Na3VO4 (Pmn21)

The starting structure is Materials Project mp-755436.

VASP relaxed the atoms and the lattice in PBE+U, with PBE PAW potentials (O, Na_pv, V_pv), a 520 eV cutoff, Gaussian smearing of 0.05 eV, U = 3.25 eV on V d and 3×4×4 k-points along the computed cell's own vectors. r2SCAN was run once at that geometry, with no U, from the same starting spins. The spins are collinear and spin–orbit coupling is left out, so no moment has an orbital part. An atom's moment is the part within a sphere round it, so the atoms' moments needn't add up to the cell's.

Computing times, on virtual CPUs of a shared server
Method | k-points | Work | Runs | Total CPU time
PBE+U (VASP) | 3×4×4 | 1 cell of 16 atoms, relaxed | 3 | 25 min
r2SCAN (VASP) | 3×4×4 | 1 cell of 16 atoms, fixed geometry | 1 | 22 min
A total includes any relaxation, mostly from another method's geometry, and further runs for band edges, spin states, other properties or references, whose cells and meshes can differ.

The PBE+U formation energy is against the pure elements, each relaxed by the same method but with no U on V. It includes the fitted corrections of Wang et al. (2021) that the Materials Project uses: −0.687 eV for each O and −1.700 eV for each V. In a test on known compounds, such values lay typically 0.05 eV per atom from measured enthalpies, and over 0.18 in one case of ten. It doesn't show whether the crystal is stable against other compounds.

The crystal is orthorhombic, Pmn21 (No. 31), with a = 7.129 Å, b = 6.166 Å, c = 5.642 Å. These and the sites are of the conventional cell, and the computed one has 16 atoms.

Element | Site | Position | Spin moment in PBE+U (μB) | Spin moment in r2SCAN (μB)
O | 2a | 0, 0.0933, 0.9033 | 0.00 | 0.00
O | 2a | 0, 0.8182, 0.3086 | 0.00 | 0.00
O | 4b | 0.2972, 0.3101, 0.4002 | 0.00 | 0.00
Na | 2a | 0, 0.1517, 0.4896 | 0.00 | 0.00
Na | 4b | 0.2549, 0.6742, 0.4912 | 0.00 | 0.00
V | 2a | 0, 0.8232, 0 | 0.00 | 0.00

Property | Method and value
Net spin moment of the 16-atom cell | PBE+U gives 0.00 μB, r2SCAN gives 0.01 μB
Formation energy | PBE+U gives −2.303 eV/atom
Volume | PBE+U gives 15.50 Å³ per atom

In PBE+U the state given has no atom with a moment of 0.1 μB or more, and a gap at the computed k-points. Its spins started with sizes of 3 μB on V. The crystal was first relaxed from a start with parallel spins, and one other pattern of signs was then tried at that geometry. That ended with much the same moments as the first. An order that wasn't tried may lie lower. The relaxation kept the symmetry of the atoms and their starting spins. Any distortions of under 0.02 Å were then averaged out.